Relaxed structures: Ga3Al2InN3P3

Biaxial strain was applied to Ga3Al2InN3P3 in the (11-20) plane. Positive strain is tensile. Indices refer to the conventional cell of the ordered crystal (P31m). The atoms and the rest of the lattice relaxed, so that the only stress is the imposed one.

Ga3Al2InN3P3 (P31m), relaxed in MS2 (GPAW):
{"group": "P31m", "cell": {"a": 6.149, "c": 5.91}, "sites": [["Al", "2b", "1/3", "2/3", 0.4544], ["Ga", "3c", 0, 0.6518, 0.0396], ["In", "1a", 0, 0, 0.4715], ["N", "3c", 0, 0.6281, 0.377], ["P", "1a", 0, 0, 0.9059], ["P", "2b", "1/3", "2/3", 0.8569]]}

Ga3Al2InN3P3 (P31m), relaxed in LDA (SIESTA):
{"group": "P31m", "cell": {"a": 6.077, "c": 5.847}, "sites": [["Al", "2b", "1/3", "2/3", 0.4533], ["Ga", "3c", 0, 0.6517, 0.0395], ["In", "1a", 0, 0, 0.4755], ["N", "3c", 0, 0.6292, 0.3746], ["P", "1a", 0, 0, 0.9088], ["P", "2b", "1/3", "2/3", 0.8584]]}

Ga3Al2InN3P3 (P31m), -1.5% biaxial strain in the (11-20) plane, relaxed in PBE (Quantum ESPRESSO):
{"group": "Cm", "cell": {"a": 6.24, "b": 10.538, "c": 5.831, "beta": 90.15}, "sites": [["Al", "4b", 0.4992, 0.1667, 0.547], ["Ga", "2a", 0.3474, 0, 0.9619], ["Ga", "4b", 0.3251, 0.3259, 0.9619], ["In", "2a", 0.4986, 0.5, 0.5263], ["N", "2a", 0.3709, 0, 0.6243], ["N", "4b", 0.3119, 0.3139, 0.6239], ["P", "2a", 0.0035, 0, 0.0898], ["P", "4b", 0.0036, 0.3331, 0.141]]}

Ga3Al2InN3P3 (P31m), -1.5% biaxial strain in the (11-20) plane, relaxed in PBEsol (VASP):
{"group": "Cm", "cell": {"a": 6.176, "b": 10.426, "c": 5.778, "beta": 90.2}, "sites": [["Al", "4b", 0.4993, 0.1667, 0.5482], ["Ga", "2a", 0.3468, 0, 0.961], ["Ga", "4b", 0.3253, 0.3261, 0.961], ["In", "2a", 0.499, 0.5, 0.527], ["N", "2a", 0.3686, 0, 0.6241], ["N", "4b", 0.3126, 0.3148, 0.6237], ["P", "2a", 0.0036, 0, 0.0909], ["P", "4b", 0.0039, 0.3331, 0.1406]]}

Ga3Al2InN3P3 (P31m), -1.5% biaxial strain in the (11-20) plane, relaxed in MS2 (GPAW):
{"group": "Cm", "cell": {"a": 6.216, "b": 10.491, "c": 5.822, "beta": 90.19}, "sites": [["Al", "4b", 0.499, 0.1667, 0.5465], ["Ga", "2a", 0.3471, 0, 0.961], ["Ga", "4b", 0.3254, 0.326, 0.9609], ["In", "2a", 0.4986, 0.5, 0.531], ["N", "2a", 0.3699, 0, 0.6211], ["N", "4b", 0.312, 0.3141, 0.6207], ["P", "2a", 0.0037, 0, 0.0945], ["P", "4b", 0.004, 0.3331, 0.1431]]}

Ga3Al2InN3P3 (P31m), -1.5% biaxial strain in the (11-20) plane, relaxed in LDA (SIESTA):
{"group": "Cm", "cell": {"a": 6.141, "b": 10.368, "c": 5.759, "beta": 90.22}, "sites": [["Al", "4b", 0.4993, 0.1667, 0.5478], ["Ga", "2a", 0.3471, 0, 0.961], ["Ga", "4b", 0.3251, 0.3259, 0.961], ["In", "2a", 0.4991, 0.5, 0.5269], ["N", "2a", 0.3689, 0, 0.6237], ["N", "4b", 0.3123, 0.3145, 0.6233], ["P", "2a", 0.0036, 0, 0.0912], ["P", "4b", 0.0039, 0.3331, 0.1415]]}

Ga3Al2InN3P3 (P31m), +1.5% biaxial strain in the (11-20) plane, relaxed in PBE (Quantum ESPRESSO):
{"group": "Cm", "cell": {"a": 6.099, "b": 10.859, "c": 6.009, "beta": 90.08}, "sites": [["Al", "4b", 0.4995, 0.1667, 0.5468], ["Ga", "2a", 0.1494, 0.5, 0.9595], ["Ga", "4b", 0.1729, 0.1744, 0.9591], ["In", "2a", 0.4986, 0.5, 0.5237], ["N", "2a", 0.1237, 0.5, 0.6273], ["N", "4b", 0.1855, 0.1876, 0.6276], ["P", "2a", 0.0041, 0, 0.0898], ["P", "4b", 0.0042, 0.3335, 0.1414]]}

Ga3Al2InN3P3 (P31m), +1.5% biaxial strain in the (11-20) plane, relaxed in PBEsol (VASP):
{"group": "Cm", "cell": {"a": 6.036, "b": 10.744, "c": 5.954, "beta": 90.12}, "sites": [["Al", "4b", 0.4996, 0.1666, 0.5475], ["Ga", "2a", 0.1499, 0.5, 0.9587], ["Ga", "4b", 0.1726, 0.1741, 0.9584], ["In", "2a", 0.4992, 0.5, 0.5244], ["N", "2a", 0.1258, 0.5, 0.6273], ["N", "4b", 0.1841, 0.1863, 0.6276], ["P", "2a", 0.0041, 0, 0.0912], ["P", "4b", 0.0043, 0.3335, 0.1408]]}

Ga3Al2InN3P3 (P31m), +1.5% biaxial strain in the (11-20) plane, relaxed in MS2 (GPAW):
{"group": "Cm", "cell": {"a": 6.088, "b": 10.811, "c": 5.999, "beta": 90.14}, "sites": [["Al", "4b", 0.4993, 0.1667, 0.5451], ["Ga", "2a", 0.1506, 0.5, 0.9599], ["Ga", "4b", 0.1733, 0.1742, 0.9599], ["In", "2a", 0.4988, 0.5, 0.526], ["N", "2a", 0.1264, 0.5, 0.6247], ["N", "4b", 0.1843, 0.1861, 0.625], ["P", "2a", 0.0034, 0, 0.0933], ["P", "4b", 0.0036, 0.3336, 0.143]]}

Ga3Al2InN3P3 (P31m), +1.5% biaxial strain in the (11-20) plane, relaxed in LDA (SIESTA):
{"group": "Cm", "cell": {"a": 6.003, "b": 10.684, "c": 5.935, "beta": 90.13}, "sites": [["Al", "4b", 0.4996, 0.1666, 0.5469], ["Ga", "2a", 0.1494, 0.5, 0.9587], ["Ga", "4b", 0.1727, 0.1743, 0.9584], ["In", "2a", 0.4994, 0.5, 0.5243], ["N", "2a", 0.1254, 0.5, 0.6268], ["N", "4b", 0.1843, 0.1865, 0.6272], ["P", "2a", 0.0039, 0, 0.0915], ["P", "4b", 0.0042, 0.3335, 0.1418]]}

Ga3Al2InN3P3 (P31m), +3% biaxial strain in the (11-20) plane, relaxed in PBE (Quantum ESPRESSO):
{"group": "Cm", "cell": {"a": 6.058, "b": 11.02, "c": 6.097, "beta": 90.14}, "sites": [["Al", "4b", 0.001, 0.3331, 0.4532], ["Ga", "2a", 0.3514, 0, 0.0407], ["Ga", "4b", 0.3276, 0.3254, 0.0411], ["In", "2a", 0.0027, 0, 0.4788], ["N", "2a", 0.3774, 0, 0.3713], ["N", "4b", 0.3157, 0.312, 0.3705], ["P", "2a", 0.4932, 0.5, 0.9114], ["P", "4b", 0.4933, 0.1662, 0.859]]}

Ga3Al2InN3P3 (P31m), +3% biaxial strain in the (11-20) plane, relaxed in PBEsol (VASP):
{"group": "Cm", "cell": {"a": 5.985, "b": 10.903, "c": 6.042, "beta": 90.23}, "sites": [["Al", "4b", 0.001, 0.3333, 0.4527], ["Ga", "2a", 0.3509, 0, 0.0417], ["Ga", "4b", 0.3281, 0.3258, 0.0421], ["In", "2a", 0.0019, 0, 0.4776], ["N", "2a", 0.3757, 0, 0.3714], ["N", "4b", 0.3175, 0.3134, 0.3706], ["P", "2a", 0.4929, 0.5, 0.9095], ["P", "4b", 0.4927, 0.1663, 0.8596]]}

Ga3Al2InN3P3 (P31m), +3% biaxial strain in the (11-20) plane, relaxed in MS2 (GPAW):
{"group": "Cm", "cell": {"a": 6.017, "b": 10.971, "c": 6.088, "beta": 90.2}, "sites": [["Al", "4b", 0.0013, 0.3332, 0.4543], ["Ga", "2a", 0.3513, 0, 0.0417], ["Ga", "4b", 0.3278, 0.3256, 0.042], ["In", "2a", 0.0023, 0, 0.4742], ["N", "2a", 0.3771, 0, 0.374], ["N", "4b", 0.3168, 0.3127, 0.3733], ["P", "2a", 0.4927, 0.5, 0.9069], ["P", "4b", 0.4925, 0.1662, 0.857]]}

Ga3Al2InN3P3 (P31m), +3% biaxial strain in the (11-20) plane, relaxed in LDA (SIESTA):
{"group": "Cm", "cell": {"a": 5.953, "b": 10.842, "c": 6.022, "beta": 90.26}, "sites": [["Al", "4b", 0.0008, "1/3", 0.4533], ["Ga", "2a", 0.3515, 0, 0.0416], ["Ga", "4b", 0.3279, 0.3256, 0.0419], ["In", "2a", 0.0015, 0, 0.4777], ["N", "2a", 0.3761, 0, 0.3718], ["N", "4b", 0.3174, 0.3133, 0.3709], ["P", "2a", 0.4931, 0.5, 0.9092], ["P", "4b", 0.4928, 0.1663, 0.8587]]}

Ga3Al2InN3P3 (P31m), +3% biaxial strain in the (11-20) plane, other dimensions held, relaxed in PBE (Quantum ESPRESSO):
{"group": "Cm", "cell": {"a": 6.177, "b": 11.02, "c": 6.097, "beta": 90.0}, "sites": [["Al", "4b", 0.4994, 0.1669, 0.5474], ["Ga", "2a", 0.1492, 0.5, 0.96], ["Ga", "4b", 0.1731, 0.1747, 0.9595], ["In", "2a", 0.4974, 0.5, 0.5219], ["N", "2a", 0.123, 0.5, 0.629], ["N", "4b", 0.1866, 0.1885, 0.6295], ["P", "2a", 0.0042, 0, 0.0872], ["P", "4b", 0.004, 0.3336, 0.1396]]}

Ga3Al2InN3P3 (P31m), +3% biaxial strain in the (11-20) plane, other dimensions held, relaxed in PBEsol (VASP):
{"group": "Cm", "cell": {"a": 6.111, "b": 10.903, "c": 6.042, "beta": 90.0}, "sites": [["Al", "4b", 0.4996, 0.1668, 0.548], ["Ga", "2a", 0.1498, 0.5, 0.959], ["Ga", "4b", 0.1725, 0.1742, 0.9586], ["In", "2a", 0.4985, 0.5, 0.5232], ["N", "2a", 0.1252, 0.5, 0.6289], ["N", "4b", 0.1851, 0.1871, 0.6294], ["P", "2a", 0.004, 0, 0.0891], ["P", "4b", 0.004, 0.3335, 0.1389]]}

Ga3Al2InN3P3 (P31m), +3% biaxial strain in the (11-20) plane, other dimensions held, relaxed in MS2 (GPAW):
{"group": "Cm", "cell": {"a": 6.149, "b": 10.971, "c": 6.088, "beta": 90.0}, "sites": [["Al", "4b", 0.4993, 0.1669, 0.5455], ["Ga", "2a", 0.1503, 0.5, 0.9599], ["Ga", "4b", 0.1731, 0.1743, 0.9597], ["In", "2a", 0.4979, 0.5, 0.5255], ["N", "2a", 0.1253, 0.5, 0.6264], ["N", "4b", 0.1853, 0.1871, 0.6269], ["P", "2a", 0.0038, 0, 0.0916], ["P", "4b", 0.0037, 0.3336, 0.1412]]}

Ga3Al2InN3P3 (P31m), +3% biaxial strain in the (11-20) plane, other dimensions held, relaxed in LDA (SIESTA):
{"group": "Cm", "cell": {"a": 6.077, "b": 10.842, "c": 6.022, "beta": 90.0}, "sites": [["Al", "4b", 0.4997, 0.1667, 0.5473], ["Ga", "2a", 0.1494, 0.5, 0.9592], ["Ga", "4b", 0.1727, 0.1743, 0.9588], ["In", "2a", 0.4988, 0.5, 0.5229], ["N", "2a", 0.125, 0.5, 0.6285], ["N", "4b", 0.185, 0.1871, 0.629], ["P", "2a", 0.0039, 0, 0.0895], ["P", "4b", 0.004, 0.3335, 0.1398]]}
